Relaxed structures: CsZnAs

In CsZnAs, every Zn atom was replaced by Be, Mg or Cd. Each began in the structure of CsZnAs, and the atoms and the lattice relaxed within its symmetry.

CsZnAs (C2/m), relaxed in PBEsol+D3 (SIESTA):
{"group": "C2/m", "cell": {"a": 14.053, "b": 4.187, "c": 6.503, "beta": 104.81}, "sites": [["As", "4i", 0.1294, 0.5, 0.7854], ["Cs", "4i", 0.0874, 0, 0.2987], ["Zn", "4i", 0.2196, 0, 0.8823]]}

CsBeAs (C2/m), relaxed in PBEsol (our DFT code):
{"group": "C2/m", "cell": {"a": 13.846, "b": 3.85, "c": 6.57, "beta": 106.83}, "sites": [["As", "4i", 0.141, 0.5, 0.8072], ["Be", "4i", 0.2159, 0, 0.9238], ["Cs", "4i", 0.091, 0, 0.3109]]}

CsMgAs (C2/m), relaxed in PBEsol (our DFT code):
{"group": "C2/m", "cell": {"a": 19.767, "b": 4.537, "c": 4.577, "beta": 90.3}, "sites": [["As", "4i", 0.1753, 0.5, 0.2485], ["Cs", "4i", 0.095, 0, 0.7464], ["Mg", "4i", 0.2499, 0.5, 0.7502]]}

CsCdAs (C2/m), relaxed in PBEsol (our DFT code):
{"group": "C2/m", "cell": {"a": 14.649, "b": 4.485, "c": 6.575, "beta": 103.33}, "sites": [["As", "4i", 0.1262, 0.5, 0.7873], ["Cd", "4i", 0.2193, 0, 0.8622], ["Cs", "4i", 0.0799, 0, 0.2952]]}

CsCdAs (C2/m), relaxed in r2SCAN+D3(BJ) (our DFT code):
{"group": "C2/m", "cell": {"a": 14.886, "b": 4.505, "c": 6.443, "beta": 101.89}, "sites": [["As", "4i", 0.1303, 0.5, 0.7887], ["Cd", "4i", 0.2218, 0, 0.855], ["Cs", "4i", 0.078, 0, 0.2904]]}

CsCdAs (C2/m), held on the lattice of CsZnAs, relaxed in r2SCAN (our DFT code):
{"group": "C2/m", "cell": {"a": 14.538, "b": 4.198, "c": 6.758, "beta": 105.4}, "sites": [["As", "4i", 0.123, 0.5, 0.7761], ["Cd", "4i", 0.2255, 0, 0.8546], ["Cs", "4i", 0.0819, 0, 0.2938]]}

CsCdAs (C2/m), held on the lattice of CsZnAs, relaxed in PBEsol (our DFT code):
{"group": "C2/m", "cell": {"a": 14.227, "b": 4.17, "c": 6.644, "beta": 105.46}, "sites": [["As", "4i", 0.121, 0.5, 0.7716], ["Cd", "4i", 0.2265, 0, 0.8534], ["Cs", "4i", 0.0819, 0, 0.2937]]}
